AuGaAl (F-43m)

The starting structure is that of AuGa2 (Fm-3m), with half of the Ga replaced by Al in one ordered arrangement.

Method
PBE: plane-wave DFT (GPAW), gave the structure
PET-OMat-S: machine-learned potential, relaxed for itself

Computing times, on virtual CPUs of a shared server
Method | k-points | One run
PBE (GPAW) | 11×11×11 | 72 s on 2 CPUs
PET-OMat-S | n/a | under 1 s on 1 CPU
One run is the wall time to compute the 3-atom cell from scratch, at fixed geometry with those k-points, plus any analysis of its bands, orbitals and charges, which differs between methods.

The density of states is a broadened average over interpolated bands, and can be 20% or more from the value at the Fermi level itself. The Fermi velocity is from interpolated bands, which at times puts it 10 to 20% too low.

Structure
The crystal is cubic (F-43m). Its primitive cell in extended XYZ format, in Å:
3
Lattice="0 3.058 3.058 3.058 0 3.058 3.058 3.058 0" pbc="T T T"
Al 4.587 4.587 4.587
Ga 1.529 1.529 1.529
Au 0 0 0

Properties
Property | PBE | PET-OMat-S
Formation energy (eV/atom) | −0.335 | −0.326
Volume per atom (Å³) | 19.06 | 19.03
Bulk modulus (GPa) | 88 | 84
Density of states at E_F (states/eV per atom) | 0.30 | n/a
Shear modulus (GPa) | 26 | 14
Debye temperature from elasticity (K) | 220 | 161
Highest phonon at Γ (cm⁻¹) | 218 | 207
Mean Fermi velocity (10⁵ m/s) | 11.2 | n/a

It has no band gap in PBE.

Stability
At 0 K, PBE finds no imaginary vibration at the zone centre.